Relaxed structures: Mn2Co21B6

Biaxial strain was applied to Mn2Co21B6 in the (001) plane. Positive strain is tensile. The atoms and the rest of the lattice relaxed, so that the only stress is the imposed one.

Mn2Co21B6 (Fm-3m), spin-polarized, relaxed in PBEsol:
{"group": "Fm-3m", "cell": {"a": 10.27}, "sites": [["B", "24e", 0, 0, 0.2757], ["Co", "4a", 0, 0, 0], ["Co", "32f", 0.1197, 0.1197, 0.3803], ["Co", "48h", 0, 0.1692, 0.1692], ["Mn", "8c", 0.25, 0.25, 0.25]]}

Mn2Co21B6 (Fm-3m), spin-polarized, relaxed in r2SCAN (doubtful):
{"group": "Fm-3m", "cell": {"a": 10.406}, "sites": [["B", "24e", 0, 0, 0.2787], ["Co", "4a", 0, 0, 0], ["Co", "32f", 0.1183, 0.1183, 0.3817], ["Co", "48h", 0, 0.1699, 0.1699], ["Mn", "8c", 0.25, 0.25, 0.25]]}

Mn2Co21B6 (Fm-3m), -1.5% biaxial strain in the (001) plane, spin-polarized, relaxed in PBEsol:
{"group": "I4/mmm", "cell": {"a": 7.153, "c": 10.41}, "sites": [["B", "4e", 0, 0, 0.277], ["B", "8h", 0.2247, 0.2247, 0.5], ["Co", "2a", 0, 0, 0], ["Co", "8i", 0, 0.3376, 0], ["Co", "16m", 0.1691, 0.1691, 0.1696], ["Co", "16n", 0, 0.2405, 0.3806], ["Mn", "4d", 0, 0.5, 0.25]]}

Mn2Co21B6 (Fm-3m), -1.5% biaxial strain in the (001) plane, spin-polarized, relaxed in r2SCAN (doubtful):
{"group": "I4/mmm", "cell": {"a": 7.253, "c": 10.578}, "sites": [["B", "4e", 0, 0, 0.2767], ["B", "8h", 0.2274, 0.2274, 0.5], ["Co", "2a", 0, 0, 0], ["Co", "8i", 0, 0.3409, 0], ["Co", "16m", 0.1709, 0.1709, 0.1726], ["Co", "16n", 0, 0.2359, 0.3837], ["Mn", "4d", 0, 0.5, 0.25]]}

Mn2Co21B6 (Fm-3m), -0.75% biaxial strain in the (001) plane, spin-polarized, relaxed in PBEsol:
{"group": "I4/mmm", "cell": {"a": 7.207, "c": 10.339}, "sites": [["B", "4e", 0, 0, 0.2764], ["B", "8h", 0.2246, 0.2246, 0.5], ["Co", "2a", 0, 0, 0], ["Co", "8i", 0, 0.3379, 0], ["Co", "16m", 0.1691, 0.1691, 0.1694], ["Co", "16n", 0, 0.2399, 0.3805], ["Mn", "4d", 0, 0.5, 0.25]]}

Mn2Co21B6 (Fm-3m), -0.75% biaxial strain in the (001) plane, spin-polarized, relaxed in r2SCAN (doubtful):
{"group": "I4/mmm", "cell": {"a": 7.308, "c": 10.5}, "sites": [["B", "4e", 0, 0, 0.2749], ["B", "8h", 0.2278, 0.2278, 0.5], ["Co", "2a", 0, 0, 0], ["Co", "8i", 0, 0.3417, 0], ["Co", "16m", 0.1712, 0.1712, 0.1724], ["Co", "16n", 0, 0.2349, 0.3835], ["Mn", "4d", 0, 0.5, 0.25]]}

Mn2Co21B6 (Fm-3m), +0.75% biaxial strain in the (001) plane, spin-polarized, relaxed in PBEsol:
{"group": "I4/mmm", "cell": {"a": 7.316, "c": 10.202}, "sites": [["B", "4e", 0, 0, 0.275], ["B", "8h", 0.2237, 0.2237, 0.5], ["Co", "2a", 0, 0, 0], ["Co", "8i", 0, 0.3387, 0], ["Co", "16m", 0.1692, 0.1692, 0.1688], ["Co", "16n", 0, 0.2388, 0.3801], ["Mn", "4d", 0, 0.5, 0.25]]}

Mn2Co21B6 (Fm-3m), +0.75% biaxial strain in the (001) plane, spin-polarized, relaxed in r2SCAN (doubtful):
{"group": "I4/mmm", "cell": {"a": 7.418, "c": 10.324}, "sites": [["B", "4e", 0, 0, 0.2773], ["B", "8h", 0.2201, 0.2201, 0.5], ["Co", "2a", 0, 0, 0], ["Co", "8i", 0, 0.3394, 0], ["Co", "16m", 0.1703, 0.1703, 0.1695], ["Co", "16n", 0, 0.2361, 0.3812], ["Mn", "4d", 0, 0.5, 0.25]]}

Mn2Co21B6 (Fm-3m), +1.5% biaxial strain in the (001) plane, spin-polarized, relaxed in PBEsol:
{"group": "I4/mmm", "cell": {"a": 7.371, "c": 10.137}, "sites": [["B", "4e", 0, 0, 0.2742], ["B", "8h", 0.2229, 0.2229, 0.5], ["Co", "2a", 0, 0, 0], ["Co", "8i", 0, 0.339, 0], ["Co", "16m", 0.1693, 0.1693, 0.1683], ["Co", "16n", 0, 0.2383, 0.3798], ["Mn", "4d", 0, 0.5, 0.25]]}

Mn2Co21B6 (Fm-3m), +1.5% biaxial strain in the (001) plane, spin-polarized, relaxed in r2SCAN (doubtful):
{"group": "I4/mmm", "cell": {"a": 7.474, "c": 10.237}, "sites": [["B", "4e", 0, 0, 0.2688], ["B", "8h", 0.2251, 0.2251, 0.5], ["Co", "2a", 0, 0, 0], ["Co", "8i", 0, 0.3459, 0], ["Co", "16m", 0.1719, 0.1719, 0.1699], ["Co", "16n", 0, 0.2322, 0.382], ["Mn", "4d", 0, 0.5, 0.25]]}

Mn2Co21B6 (Fm-3m), +1.5% biaxial strain in the (001) plane, other dimensions held, spin-polarized, relaxed in PBEsol:
{"group": "I4/mmm", "cell": {"a": 7.371, "c": 10.27}, "sites": [["B", "4e", 0, 0, 0.2751], ["B", "8h", 0.2232, 0.2232, 0.5], ["Co", "2a", 0, 0, 0], ["Co", "8i", 0, 0.3385, 0], ["Co", "16m", 0.1692, 0.1692, 0.1686], ["Co", "16n", 0, 0.2381, 0.3803], ["Mn", "4d", 0, 0.5, 0.25]]}

Mn2Co21B6 (Fm-3m), +1.5% biaxial strain in the (001) plane, other dimensions held, spin-polarized, relaxed in r2SCAN (doubtful):
{"group": "I4/mmm", "cell": {"a": 7.474, "c": 10.413}, "sites": [["B", "4e", 0, 0, 0.279], ["B", "8h", 0.2195, 0.2195, 0.5], ["Co", "2a", 0, 0, 0], ["Co", "8i", 0, 0.339, 0], ["Co", "16m", 0.1697, 0.1697, 0.1692], ["Co", "16n", 0, 0.2357, 0.3815], ["Mn", "4d", 0, 0.5, 0.25]]}
